Ba2FePtO6 (Fm-3m)

This crystal was modelled from Ca2FePtO6 (R-3) by replacing Ca by Ba.

Method
VASP relaxed the cell in r2SCAN, with PBE PAW potentials (O, Fe, Ba_sv_GW, Pt), a 520 eV cutoff, Gaussian smearing of 0.1 eV. A copy was also relaxed with PBEsol (Quantum ESPRESSO) and the machine-learned potential SevenNet-0.

Computing times, on virtual CPUs of a shared AMD EPYC server
Method | k-points | One run
r2SCAN (VASP) | 7×7×7 | not given
r2SCAN (GPAW) | 7×7×7 | 8 min on 8 CPUs
PBEsol (Quantum ESPRESSO) | 7×7×7 | not given
mBEEF (VASP) | 7×7×7 | not given
SevenNet-0 | n/a | under 1 s on 1 CPU
One run is the wall time to compute the 10-atom cell from scratch, at fixed geometry with those k-points, plus any analysis of its bands, orbitals and charges, which differs between methods.

r2SCAN tends to overstate a metal's moments. r2SCAN often misses the gap of magnetic compounds like this one. The density of states is a broadened average over interpolated bands, and can be 20% or more from the value at the Fermi level itself. The spins were started parallel, and another order may lie lower.

Structure
The crystal is cubic (Fm-3m). Its primitive cell in extended XYZ format, in Å:
10
Lattice="2.846 1.6431 4.6482 -2.846 1.6431 4.6482 0 -3.2863 4.6482" pbc="T T T"
O -1.42 -0.82 8.132
O 1.42 0.82 5.813
O 1.42 -0.82 8.132
O -1.42 0.82 5.813
O 0 1.64 8.132
O 0 -1.64 5.813
Ba 0 0 3.486
Ba 0 0 10.458
Fe 0 0 0
Pt 0 0 6.972

Stability
At 0 K, SevenNet-0 finds no imaginary vibration in a supercell of 80 atoms.

Properties
Property | Method and value
Formation energy (eV/atom) | r2SCAN gives −1.967, PBEsol gives −1.771
Spin moment per atom (μB) | r2SCAN gives 0.60, PBEsol gives 0.53
Volume per atom (Å³) | r2SCAN gives 13.04, PBEsol gives 12.68, SevenNet-0 gives 13.50
Bulk modulus (GPa) | SevenNet-0 gives 146
Density of states at E_F (states/eV per atom) | r2SCAN gives 0.34, PBEsol gives 0.46

It has no band gap in r2SCAN, and the states at the Fermi level are mainly O p and Pt d. The hybrid HSE06 in the program VASP has no result, as it failed a test of convergence.